Relaxed structures: BeZnS2

In BeZnS2, one S atom in 16 was replaced by P, Cl or Te. All runs used one cell of 32 atoms, in which the atoms and the lattice relaxed.

BeZnS2 (P-4m2), relaxed in r2SCAN+D3(BJ)-ATM:
{"group": "P-4m2", "cell": {"a": 3.595, "c": 5.171}, "sites": [["Be", "1c", 0.5, 0.5, 0.5], ["S", "2g", 0, 0.5, 0.7226], ["Zn", "1a", 0, 0, 0]]}

BeZnS2 (P-4m2), relaxed in HSE06:
{"group": "P-4m2", "cell": {"a": 3.611, "c": 5.211}, "sites": [["Be", "1c", 0.5, 0.5, 0.5], ["S", "2g", 0, 0.5, 0.7206], ["Zn", "1a", 0, 0, 0]]}

P substituting for S in BeZnS2 (P-4m2), 1 in 16, spin-polarized, relaxed in r2SCAN:
{"group": "Fmm2", "cell": {"a": 14.273, "b": 14.503, "c": 10.475}, "sites": [["Be", "8c", 0, 0.1253, 0.1283], ["Be", "8c", 0, 0.1273, 0.6215], ["Be", "16e", 0.2486, 0.1255, 0.6253], ["P", "4a", 0, 0, 0.7257], ["S", "4a", 0, 0, 0.238], ["S", "8b", 0.25, 0.25, 0.2355], ["S", "8c", 0, 0.2496, 0.2358], ["S", "8d", 0.2443, 0, 0.737], ["S", "16e", 0.125, 0.1253, 0.0162], ["S", "16e", 0.1261, 0.1263, 0.51], ["Zn", "8d", 0.1179, 0, 0.8821], ["Zn", "8d", 0.1274, 0, 0.3755], ["Zn", "16e", 0.1251, 0.2484, 0.8747]]}

P substituting for S in BeZnS2 (P-4m2), 1 in 16, spin-polarized, relaxed in PBEsol:
{"group": "Fmm2", "cell": {"a": 14.175, "b": 14.412, "c": 10.403}, "sites": [["Be", "8c", 0, 0.1251, 0.1281], ["Be", "8c", 0, 0.1275, 0.6222], ["Be", "16e", 0.2487, 0.1254, 0.6255], ["P", "4a", 0, 0, 0.7256], ["S", "4a", 0, 0, 0.2376], ["S", "8b", 0.25, 0.25, 0.2352], ["S", "8c", 0, 0.2495, 0.2355], ["S", "8d", 0.245, 0, 0.7365], ["S", "16e", 0.1251, 0.1251, 0.0162], ["S", "16e", 0.126, 0.1263, 0.5105], ["Zn", "8d", 0.1173, 0, 0.8805], ["Zn", "8d", 0.1273, 0, 0.376], ["Zn", "16e", 0.1251, 0.2482, 0.875]]}

P substituting for S in BeZnS2 (P-4m2), 1 in 16, spin-polarized, relaxed in r2SCAN+D3(BJ)-ATM:
{"group": "Fmm2", "cell": {"a": 14.214, "b": 14.447, "c": 10.439}, "sites": [["Be", "8c", 0, 0.1253, 0.1284], ["Be", "8c", 0, 0.1274, 0.6214], ["Be", "16e", 0.2486, 0.1255, 0.6254], ["P", "4a", 0, 0, 0.7255], ["S", "4a", 0, 0, 0.2379], ["S", "8b", 0.25, 0.25, 0.2354], ["S", "8c", 0, 0.2496, 0.2357], ["S", "8d", 0.2442, 0, 0.7369], ["S", "16e", 0.125, 0.1253, 0.0163], ["S", "16e", 0.1261, 0.1263, 0.51], ["Zn", "8d", 0.1178, 0, 0.8821], ["Zn", "8d", 0.1275, 0, 0.3754], ["Zn", "16e", 0.1251, 0.2483, 0.8748]]}

P substituting for S in BeZnS2 (P-4m2), 1 in 16, spin-polarized, relaxed in HSE06:
{"group": "Fmm2", "cell": {"a": 14.271, "b": 14.516, "c": 10.526}, "sites": [["Be", "8c", 0, 0.1253, 0.1286], ["Be", "8c", 0, 0.1277, 0.6207], ["Be", "16e", 0.2485, 0.1255, 0.6254], ["P", "4a", 0, 0, 0.7236], ["S", "4a", 0, 0, 0.237], ["S", "8b", 0.25, 0.25, 0.2343], ["S", "8c", 0, 0.2497, 0.2347], ["S", "8d", 0.2435, 0, 0.7359], ["S", "16e", 0.125, 0.1255, 0.0176], ["S", "16e", 0.1261, 0.1264, 0.5108], ["Zn", "8d", 0.1179, 0, 0.8836], ["Zn", "8d", 0.1277, 0, 0.3751], ["Zn", "16e", 0.1251, 0.2483, 0.8746]]}

Cl substituting for S in BeZnS2 (P-4m2), 1 in 16, relaxed in r2SCAN:
{"group": "Fmm2", "cell": {"a": 14.358, "b": 14.581, "c": 10.418}, "sites": [["Be", "8c", 0, 0.1243, 0.1252], ["Be", "8c", 0, 0.1481, 0.6058], ["Be", "16e", 0.2498, 0.1249, 0.6253], ["Cl", "4a", 0, 0, 0.7459], ["S", "4a", 0, 0, 0.2362], ["S", "8b", 0.25, 0.25, 0.236], ["S", "8c", 0, 0.2462, 0.2366], ["S", "8d", 0.2494, 0, 0.7348], ["S", "16e", 0.1251, 0.1262, 0.0143], ["S", "16e", 0.1253, 0.1252, 0.5126], ["Zn", "8d", 0.1256, 0, 0.376], ["Zn", "8d", 0.1363, 0, 0.8876], ["Zn", "16e", 0.1249, 0.2499, 0.8762]]}

Cl substituting for S in BeZnS2 (P-4m2), 1 in 16, relaxed in PBEsol:
{"group": "Fmm2", "cell": {"a": 14.284, "b": 14.426, "c": 10.366}, "sites": [["Be", "8c", 0, 0.1246, 0.1256], ["Be", "8c", 0, 0.1386, 0.6131], ["Be", "16e", 0.2498, 0.1253, 0.6249], ["Cl", "4a", 0, 0, 0.7364], ["S", "4a", 0, 0, 0.236], ["S", "8b", 0.25, 0.25, 0.2357], ["S", "8c", 0, 0.2482, 0.2362], ["S", "8d", 0.2493, 0, 0.734], ["S", "16e", 0.1248, 0.1266, 0.0147], ["S", "16e", 0.1252, 0.125, 0.513], ["Zn", "8d", 0.1257, 0, 0.3752], ["Zn", "8d", 0.1374, 0, 0.8882], ["Zn", "16e", 0.125, 0.2497, 0.3753]]}

Cl substituting for S in BeZnS2 (P-4m2), 1 in 16, relaxed in r2SCAN+D3(BJ)-ATM:
{"group": "Fmm2", "cell": {"a": 14.303, "b": 14.503, "c": 10.386}, "sites": [["Be", "8c", 0, 0.1244, 0.1253], ["Be", "8c", 0, 0.1455, 0.6079], ["Be", "16e", 0.2499, 0.125, 0.6252], ["Cl", "4a", 0, 0, 0.7432], ["S", "4a", 0, 0, 0.2361], ["S", "8b", 0.25, 0.25, 0.2359], ["S", "8c", 0, 0.2468, 0.2366], ["S", "8d", 0.2494, 0, 0.7346], ["S", "16e", 0.125, 0.1263, 0.0143], ["S", "16e", 0.1253, 0.1251, 0.5128], ["Zn", "8d", 0.1256, 0, 0.3757], ["Zn", "8d", 0.1365, 0, 0.8875], ["Zn", "16e", 0.125, 0.25, 0.3761]]}

Cl substituting for S in BeZnS2 (P-4m2), 1 in 16, relaxed in HSE06:
{"group": "Fmm2", "cell": {"a": 14.382, "b": 14.58, "c": 10.459}, "sites": [["Be", "8c", 0, 0.1242, 0.1252], ["Be", "8c", 0, 0.1447, 0.6093], ["Be", "16e", 0.2498, 0.1253, 0.6254], ["Cl", "4a", 0, 0, 0.7411], ["S", "4a", 0, 0, 0.2348], ["S", "8b", 0.25, 0.25, 0.2347], ["S", "8c", 0, 0.2466, 0.2355], ["S", "8d", 0.2494, 0, 0.7338], ["S", "16e", 0.1251, 0.1253, 0.5139], ["S", "16e", 0.1251, 0.1262, 0.0153], ["Zn", "8d", 0.1251, 0, 0.3756], ["Zn", "8d", 0.1359, 0, 0.8871], ["Zn", "16e", 0.1252, 0.25, 0.8758]]}

Te substituting for S in BeZnS2 (P-4m2), 1 in 16, relaxed in r2SCAN:
{"group": "Fmm2", "cell": {"a": 14.557, "b": 14.586, "c": 10.472}, "sites": [["Be", "8c", 0, 0.123, 0.1258], ["Be", "8c", 0, 0.1375, 0.6143], ["Be", "16e", 0.25, 0.1262, 0.1262], ["S", "4a", 0, 0, 0.2362], ["S", "8b", 0.25, 0.25, 0.2363], ["S", "8c", 0, 0.2459, 0.2357], ["S", "8d", 0.2466, 0, 0.2361], ["S", "16e", 0.1263, 0.1272, 0.5099], ["S", "16e", 0.1266, 0.1268, 0.0165], ["Te", "4a", 0, 0, 0.7398], ["Zn", "8d", 0.1232, 0, 0.3758], ["Zn", "8d", 0.1372, 0, 0.8871], ["Zn", "16e", 0.1257, 0.2485, 0.8728]]}

Te substituting for S in BeZnS2 (P-4m2), 1 in 16, relaxed in PBEsol:
{"group": "Fmm2", "cell": {"a": 14.463, "b": 14.494, "c": 10.399}, "sites": [["Be", "8c", 0, 0.1229, 0.1256], ["Be", "8c", 0, 0.1376, 0.614], ["Be", "16e", 0.2498, 0.1261, 0.6263], ["S", "4a", 0, 0, 0.236], ["S", "8b", 0.25, 0.25, 0.2359], ["S", "8c", 0, 0.2459, 0.2355], ["S", "8d", 0.2466, 0, 0.2357], ["S", "16e", 0.1264, 0.1272, 0.5102], ["S", "16e", 0.1266, 0.1269, 0.0169], ["Te", "4a", 0, 0, 0.7391], ["Zn", "8d", 0.1232, 0, 0.376], ["Zn", "8d", 0.1373, 0, 0.8873], ["Zn", "16e", 0.1258, 0.2484, 0.8728]]}

Te substituting for S in BeZnS2 (P-4m2), 1 in 16, relaxed in r2SCAN+D3(BJ)-ATM:
{"group": "Fmm2", "cell": {"a": 14.498, "b": 14.528, "c": 10.435}, "sites": [["Be", "8c", 0, 0.1229, 0.1257], ["Be", "8c", 0, 0.1375, 0.6142], ["Be", "16e", 0.25, 0.1262, 0.6263], ["S", "4a", 0, 0, 0.2361], ["S", "8b", 0.25, 0.25, 0.2362], ["S", "8c", 0, 0.2459, 0.2356], ["S", "8d", 0.2466, 0, 0.2359], ["S", "16e", 0.1263, 0.1272, 0.51], ["S", "16e", 0.1266, 0.1268, 0.0166], ["Te", "4a", 0, 0, 0.7398], ["Zn", "8d", 0.1232, 0, 0.3759], ["Zn", "8d", 0.1374, 0, 0.8872], ["Zn", "16e", 0.1257, 0.2484, 0.8728]]}

Te substituting for S in BeZnS2 (P-4m2), 1 in 16, relaxed in HSE06:
{"group": "Fmm2", "cell": {"a": 14.56, "b": 14.595, "c": 10.514}, "sites": [["Be", "8c", 0, 0.123, 0.1257], ["Be", "8c", 0, 0.1374, 0.6145], ["Be", "16e", 0.25, 0.1262, 0.6262], ["S", "4a", 0, 0, 0.235], ["S", "8b", 0.25, 0.25, 0.2352], ["S", "8c", 0, 0.2459, 0.2345], ["S", "8d", 0.2468, 0, 0.235], ["S", "16e", 0.1263, 0.1273, 0.511], ["S", "16e", 0.1266, 0.1268, 0.0175], ["Te", "4a", 0, 0, 0.7388], ["Zn", "8d", 0.1232, 0, 0.3758], ["Zn", "8d", 0.137, 0, 0.8872], ["Zn", "16e", 0.1257, 0.2484, 0.8728]]}
